Relaxed structures: MgRh2O4

In MgRh2O4, every Rh atom was replaced by Al, Cr, Fe or Ir. Each began in the structure of MgRh2O4, and the atoms and the lattice relaxed within its symmetry.

MgAl2O4 (Fd-3m), held on the lattice of MgRh2O4, relaxed in PBEsol (VASP):
{"group": "Fd-3m", "origin": 2, "cell": {"a": 8.524}, "sites": [["Al", "16d", 0, 0, 0.5], ["Mg", "8a", 0.125, 0.125, 0.125], ["O", "32e", 0.0154, 0.0154, 0.7346]]}
